Relaxed structures: ZrWN

In ZrWN, every Zr atom was replaced by Ti or Ru. Each began in the structure of ZrWN, and the atoms and the lattice relaxed within its symmetry.

ZrWN (P4/nmm), relaxed in r2SCAN (VASP):
{"group": "P4/nmm", "origin": 2, "cell": {"a": 3.013, "c": 9.59}, "sites": [["N", "2c", 0.25, 0.25, 0.1015], ["W", "2c", 0.25, 0.25, 0.863], ["Zr", "2c", 0.25, 0.25, 0.3477]]}

TiWN (P4/nmm), relaxed in r2SCAN (VASP):
{"group": "P4/nmm", "origin": 2, "cell": {"a": 3.036, "c": 7.809}, "sites": [["N", "2c", 0.25, 0.25, 0.1207], ["Ti", "2c", 0.25, 0.25, 0.3962], ["W", "2c", 0.25, 0.25, 0.8312]]}

RuWN (P4/nmm), held on the lattice of ZrWN, relaxed in r2SCAN (VASP):
{"group": "P4/nmm", "origin": 2, "cell": {"a": 3.013, "c": 9.588}, "sites": [["N", "2c", 0.25, 0.25, 0.1884], ["Ru", "2c", 0.25, 0.25, 0.4042], ["W", "2c", 0.25, 0.25, 0.7832]]}
